Relaxed structures: Ba2GaTaO6

In Ba2GaTaO6, one Ba atom in 8 was replaced by Na, In or La. All runs used one cell of 40 atoms, in which the atoms and the lattice relaxed.

Na substituting for Ba in Ba2GaTaO6 (Fm-3m), 1 in 8, relaxed in r2SCAN (VASP):
{"group": "P-43m", "cell": {"a": 8.045}, "sites": [["Ba", "1b", 0.5, 0.5, 0.5], ["Ba", "3c", 0, 0.5, 0.5], ["Ba", "3d", 0, 0, 0.5], ["Ga", "4e", 0.2482, 0.2482, 0.7518], ["Na", "1a", 0, 0, 0], ["O", "12i", 0.0007, 0.2501, 0.2501], ["O", "12i", 0.2492, 0.2492, 0.4979], ["Ta", "4e", 0.2463, 0.2463, 0.2463]]}

Na substituting for Ba in Ba2GaTaO6 (Fm-3m), 1 in 8, relaxed in PBEsol (VASP):
{"group": "P-43m", "cell": {"a": 8.012}, "sites": [["Ba", "1b", 0.5, 0.5, 0.5], ["Ba", "3c", 0, 0.5, 0.5], ["Ba", "3d", 0, 0, 0.5], ["Ga", "4e", 0.2489, 0.2489, 0.7511], ["Na", "1a", 0, 0, 0], ["O", "12i", 0.0004, 0.2507, 0.2507], ["O", "12i", 0.2496, 0.2496, 0.498], ["Ta", "4e", 0.2466, 0.2466, 0.2466]]}

In substituting for Ba in Ba2GaTaO6 (Fm-3m), 1 in 8, spin-polarized, relaxed in r2SCAN (VASP):
{"group": "P-43m", "cell": {"a": 8.046}, "sites": [["Ba", "1b", 0.5, 0.5, 0.5], ["Ba", "3c", 0, 0.5, 0.5], ["Ba", "3d", 0, 0, 0.5], ["Ga", "4e", 0.2486, 0.2486, 0.7514], ["In", "1a", 0, 0, 0], ["O", "12i", 0.0005, 0.2481, 0.2481], ["O", "12i", 0.2491, 0.2491, 0.4977], ["Ta", "4e", 0.2483, 0.2483, 0.2483]]}

In substituting for Ba in Ba2GaTaO6 (Fm-3m), 1 in 8, spin-polarized, relaxed in PBEsol (VASP):
{"group": "P-43m", "cell": {"a": 8.012}, "sites": [["Ba", "1b", 0.5, 0.5, 0.5], ["Ba", "3c", 0, 0.5, 0.5], ["Ba", "3d", 0, 0, 0.5], ["Ga", "4e", 0.2492, 0.2492, 0.7508], ["In", "1a", 0, 0, 0], ["O", "12i", 0.0002, 0.2488, 0.2488], ["O", "12i", 0.2494, 0.2494, 0.4978], ["Ta", "4e", 0.2483, 0.2483, 0.2483]]}

La substituting for Ba in Ba2GaTaO6 (Fm-3m), 1 in 8, relaxed in r2SCAN (VASP):
{"group": "P-43m", "cell": {"a": 8.053}, "sites": [["Ba", "1b", 0.5, 0.5, 0.5], ["Ba", "3c", 0, 0.5, 0.5], ["Ba", "3d", 0, 0, 0.5], ["Ga", "4e", 0.2497, 0.2497, 0.7503], ["La", "1a", 0, 0, 0], ["O", "12i", 0.0002, 0.2434, 0.7566], ["O", "12i", 0.2486, 0.2486, 0.499], ["Ta", "4e", 0.2495, 0.2495, 0.2495]]}

La substituting for Ba in Ba2GaTaO6 (Fm-3m), 1 in 8, relaxed in PBEsol (VASP):
{"group": "P-43m", "cell": {"a": 8.015}, "sites": [["Ba", "1b", 0.5, 0.5, 0.5], ["Ba", "3c", 0, 0.5, 0.5], ["Ba", "3d", 0, 0, 0.5], ["Ga", "4e", 0.2498, 0.2498, 0.7502], ["La", "1a", 0, 0, 0], ["O", "12i", 0.0004, 0.2432, 0.7568], ["O", "12i", 0.2486, 0.2486, 0.4991], ["Ta", "4e", 0.2494, 0.2494, 0.2494]]}
